Relaxed structures: Ga5AlAs2Sb4

One point defect at a time was put into Ga5AlAs2Sb4: Ga vacancy (site 1 of 5); Sb vacancy (site 3 of 4); Sb interstitial. The perfect cell has 24 atoms. Its lattice was held, and the atoms relaxed.

Ga5AlAs2Sb4 (Pm), relaxed in r2SCAN+D3(BJ):
{"group": "Pm", "cell": {"a": 7.293, "b": 4.215, "c": 10.303, "beta": 90.04}, "sites": [["Al", "1a", 0.3188, 0, 0.6574], ["As", "1a", 0.0029, 0, 0.75], ["As", "1a", 0.329, 0, 0.4165], ["Ga", "1a", 0.0023, 0, 0.9903], ["Ga", "1a", 0.6535, 0, 0.3417], ["Ga", "1b", 0.1772, 0.5, 0.337], ["Ga", "1b", 0.5001, 0.5, 0.997], ["Ga", "1b", 0.8468, 0.5, 0.6765], ["Sb", "1a", 0.6679, 0, 0.0847], ["Sb", "1b", 0.1673, 0.5, 0.0822], ["Sb", "1b", 0.4985, 0.5, 0.744], ["Sb", "1b", 0.8358, 0.5, 0.4227]]}

A neutral Ga vacancy (site 1 of 5) in Ga5AlAs2Sb4 (Pm), 24-atom cell, relaxed in r2SCAN:
23
Lattice="0 -8.478 0 7.3294 -4.239 -0.0082 -0.0115 4.239 10.3552" pbc="T T T"
Ga 7.265 -4.239 0.055
As 7.24 -8.478 2.519
Sb 3.643 -6.369 2.633
As 7.289 -4.239 2.568
Sb 3.643 -2.109 2.633
Ga 1.064 -6.31 3.299
Ga 1.064 -2.168 3.299
Al 4.966 -4.239 3.523
Al 4.995 -8.478 3.565
Sb 1.199 -6.363 5.972
As 4.918 -4.239 6.028
Sb 1.199 -2.115 5.972
As 4.925 -8.478 6.085
Ga 2.539 -4.239 6.803
Ga 2.552 0 6.837
Ga 6.027 -6.347 6.916
Ga 6.027 -2.131 6.916
Sb 2.431 -4.239 9.482
Sb 2.256 0 9.497
Sb 6.246 -6.129 9.568
Sb 6.246 -2.349 9.568
Ga 3.706 -6.387 10.335
Ga 3.706 -2.091 10.335

A neutral Ga vacancy (site 1 of 5) in Ga5AlAs2Sb4 (Pm), 24-atom cell, relaxed in PBEsol:
23
Lattice="0 -8.4498 0 7.312 -4.2249 -0.0019 -0.0026 4.2249 10.3283" pbc="T T T"
Ga 7.225 -4.225 0.051
As 7.21 -8.45 2.401
Sb 3.627 -6.356 2.624
As 7.278 -4.225 2.561
Sb 3.627 -2.094 2.624
Ga 1.044 -6.267 3.278
Ga 1.044 -2.182 3.278
Al 4.962 -4.225 3.522
Al 5.015 -8.45 3.572
Sb 1.194 -6.345 5.946
Sb 1.194 -2.105 5.946
As 4.913 -4.225 6.025
As 4.927 -8.45 6.095
Ga 2.54 -4.225 6.792
Ga 2.55 0 6.84
Ga 6.024 -6.319 6.931
Ga 6.024 -2.131 6.931
Sb 2.433 -4.225 9.464
Sb 2.192 0 9.495
Sb 6.283 -6.033 9.579
Sb 6.283 -2.417 9.579
Ga 3.722 -6.383 10.302
Ga 3.722 -2.067 10.302

A neutral Ga vacancy (site 1 of 5) in Ga5AlAs2Sb4 (Pm), 24-atom cell, relaxed in r2SCAN+D3(BJ):
23
Lattice="0 -8.4299 0 7.2928 -4.215 -0.0028 -0.004 4.215 10.3027" pbc="T T T"
Ga 7.223 -4.215 0.055
As 7.201 -8.43 2.482
Sb 3.626 -6.334 2.622
As 7.255 -4.215 2.557
Sb 3.626 -2.096 2.622
Ga 1.057 -6.271 3.273
Ga 1.057 -2.159 3.273
Al 4.944 -4.215 3.512
Al 4.976 -8.43 3.555
Sb 1.196 -6.326 5.938
Sb 1.196 -2.104 5.938
As 4.899 -4.215 6.005
As 4.907 -8.43 6.07
Ga 2.531 -4.215 6.769
Ga 2.539 0 6.807
Ga 6.004 -6.308 6.893
Ga 6.004 -2.122 6.893
Sb 2.426 -4.215 9.436
Sb 6.24 -6.069 9.536
Sb 6.24 -2.36 9.536
Sb 2.222 0 9.46
Ga 3.699 -6.356 10.28
Ga 3.699 -2.074 10.28

A neutral Sb vacancy (site 3 of 4) in Ga5AlAs2Sb4 (Pm), 24-atom cell, relaxed in r2SCAN:
23
Lattice="0 -8.478 0 7.3294 -4.239 -0.0082 -0.0115 4.239 10.3552" pbc="T T T"
Ga 3.645 -2.119 0.043
Ga 0.037 -8.433 0.142
Ga 0.037 -4.284 0.142
Sb 3.755 -6.358 2.636
As 0.058 -4.276 2.666
Sb 3.682 -2.119 2.661
As 0.058 0.037 2.666
Ga 1.128 -2.119 3.407
Al 5.053 -8.499 3.526
Al 5.053 -4.218 3.526
Ga 1.271 -6.358 3.571
As 4.896 -8.422 6.018
As 4.896 -4.295 6.018
Sb 1.278 -2.119 6.018
Ga 2.399 -4.549 6.602
Ga 2.399 0.31 6.602
Ga 6.114 -6.358 6.869
Ga 5.623 -2.119 6.974
Sb 2.405 -4.29 9.363
Sb 2.405 0.051 9.363
Sb 6.086 -6.358 9.522
Sb 6.111 -2.119 9.579
Ga 3.575 -2.119 10.289

A neutral Sb vacancy (site 3 of 4) in Ga5AlAs2Sb4 (Pm), 24-atom cell, relaxed in PBEsol:
23
Lattice="0 -8.4498 0 7.312 -4.2249 -0.0019 -0.0026 4.2249 10.3283" pbc="T T T"
Ga 3.611 -2.112 0.052
Ga 0.063 -8.389 0.19
Ga 0.063 -4.286 0.19
Sb 3.767 -6.337 2.627
As 0.133 -4.313 2.71
Sb 3.67 -2.112 2.663
As 0.133 0.088 2.71
Ga 1.107 -2.112 3.419
Al 5.09 -8.474 3.507
Al 5.09 -4.201 3.507
Ga 1.391 -6.337 3.869
As 4.854 -8.375 5.997
As 4.854 -4.299 5.997
Sb 1.315 -2.112 6.024
Ga 2.309 -4.638 6.42
Ga 2.309 0.413 6.42
Ga 6.115 -6.337 6.827
Ga 5.532 -2.112 6.981
Sb 2.39 -4.293 9.246
Sb 2.39 0.068 9.246
Sb 6.075 -6.337 9.492
Sb 6.097 -2.112 9.6
Ga 3.53 -2.112 10.264

A neutral Sb vacancy (site 3 of 4) in Ga5AlAs2Sb4 (Pm), 24-atom cell, relaxed in r2SCAN+D3(BJ):
23
Lattice="0 -8.4299 0 7.2928 -4.215 -0.0028 -0.004 4.215 10.3027" pbc="T T T"
Ga 3.625 -2.107 0.044
Ga 0.042 -8.381 0.153
Ga 0.042 -4.264 0.153
Sb 3.735 -6.322 2.615
As 0.077 -4.267 2.666
Sb 3.663 -2.107 2.65
As 0.077 0.052 2.666
Ga 1.117 -2.107 3.384
Al 5.039 -8.448 3.502
Al 5.039 -4.197 3.502
Ga 1.292 -6.322 3.648
As 4.869 -8.37 5.986
As 4.869 -4.275 5.986
Sb 1.274 -2.107 5.984
Ga 2.376 -4.536 6.545
Ga 2.376 0.321 6.545
Ga 6.085 -6.322 6.839
Ga 5.594 -2.107 6.944
Sb 2.394 -4.273 9.298
Sb 2.394 0.058 9.298
Sb 6.064 -6.322 9.48
Sb 6.091 -2.107 9.542
Ga 3.557 -2.107 10.225

A neutral Sb interstitial in Ga5AlAs2Sb4 (Pm), 24-atom cell, relaxed in r2SCAN:
25
Lattice="0 -8.478 0 7.3294 -4.239 -0.0082 -0.0115 4.239 10.3552" pbc="T T T"
Ga 3.818 -6.437 0.02
Sb 4.537 -10.676 0.074
Ga 1.518 -2.198 0.146
Ga 6.553 -8.893 0.284
Ga 6.553 -3.981 0.284
Sb 3.849 -6.437 2.645
As 0.08 -4.394 2.583
Ga 1.292 -2.198 2.642
As 0.08 -0.001 2.583
Sb 3.931 -2.198 2.819
Ga 1.277 -6.437 3.337
Al 5.207 -8.516 3.634
Al 5.207 -4.358 3.634
Sb 1.605 -2.198 5.471
Sb 1.509 -6.437 5.943
As 5.263 -8.517 6.076
As 5.263 -4.357 6.076
Ga 2.852 -4.254 6.612
Ga 2.852 -0.142 6.612
Ga 6.549 -6.437 6.651
Ga 6.336 -2.198 6.8
Sb 0.412 -2.198 9.042
Sb 2.539 -4.239 9.249
Sb 2.539 -0.157 9.249
Sb 6.264 -2.198 9.458

A neutral Sb interstitial in Ga5AlAs2Sb4 (Pm), 24-atom cell, relaxed in PBEsol:
25
Lattice="0 -8.4498 0 7.312 -4.2249 -0.0019 -0.0026 4.2249 10.3283" pbc="T T T"
Ga 3.807 -6.415 0.026
Ga 6.599 -8.855 0.246
Ga 6.599 -3.976 0.246
Ga 1.438 -2.191 0.243
Sb 3.838 -6.415 2.641
As 0.078 -4.384 2.575
As 0.078 0.003 2.575
Sb 3.906 -2.191 2.733
Ga 1.259 -2.191 2.762
Ga 1.278 -6.415 3.332
Al 5.173 -8.5 3.612
Al 5.173 -4.331 3.612
Sb 1.62 -2.191 5.509
Sb 1.5 -6.415 5.935
As 5.241 -8.495 6.058
As 5.241 -4.336 6.058
Ga 6.504 -6.415 6.618
Ga 2.849 -4.262 6.634
Ga 2.849 -0.12 6.634
Ga 6.312 -2.191 6.753
Sb 0.474 -2.191 8.959
Sb 2.574 -4.282 9.282
Sb 2.574 -0.099 9.282
Sb 6.245 -2.191 9.405
Sb 4.562 -6.416 10.312

A neutral Sb interstitial in Ga5AlAs2Sb4 (Pm), 24-atom cell, relaxed in r2SCAN+D3(BJ):
25
Lattice="0 -8.4299 0 7.2928 -4.215 -0.0028 -0.004 4.215 10.3027" pbc="T T T"
Ga 3.795 -6.4 0.029
Sb 4.515 -10.615 0.061
Ga 1.497 -2.185 0.143
Ga 6.523 -8.841 0.284
Ga 6.523 -3.959 0.284
Sb 3.834 -6.4 2.639
As 0.084 -4.372 2.57
Ga 1.283 -2.185 2.625
As 0.084 0.001 2.57
Sb 3.907 -2.185 2.801
Ga 1.275 -6.4 3.322
Al 5.183 -8.471 3.62
Al 5.183 -4.33 3.62
Sb 1.6 -2.185 5.441
Sb 1.506 -6.4 5.917
As 5.241 -8.468 6.052
As 5.241 -4.332 6.052
Ga 6.519 -6.4 6.63
Ga 2.842 -4.228 6.583
Ga 2.842 -0.143 6.583
Ga 6.308 -2.185 6.771
Sb 0.425 -2.185 8.994
Sb 2.541 -4.224 9.208
Sb 2.541 -0.147 9.208
Sb 6.236 -2.185 9.412
